Relaxed structures: TiCu

Films of TiCu with (001) faces were cut to different thicknesses. Each has the bulk's composition, and bare surfaces. The in-plane lattice was held at the bulk's, and all atoms relaxed.

The (001) surface of TiCu (P4/nmm), 5.9 Å film, relaxed in PBE (Quantum ESPRESSO):
4
Lattice="3.1225 0 0 0 3.1225 0 0 0 17.2143" pbc="T T F"
Ti 1.561 0 6.549
Cu 0 1.561 7.964
Cu 1.561 0 9.251
Ti 0 1.561 10.665

The (001) surface of TiCu (P4/nmm), 17.8 Å film, relaxed in PBE (Quantum ESPRESSO):
12
Lattice="3.1225 0 0 0 3.1225 0 0 0 29.0576" pbc="T T F"
Ti 1.561 0 6.591
Cu 0 1.561 7.946
Cu 1.561 0 9.252
Ti 0 1.561 10.725
Ti 1.561 0 12.43
Cu 0 1.561 13.876
Cu 1.561 0 15.182
Ti 0 1.561 16.628
Ti 1.561 0 18.333
Cu 0 1.561 19.806
Cu 1.561 0 21.111
Ti 0 1.561 22.467
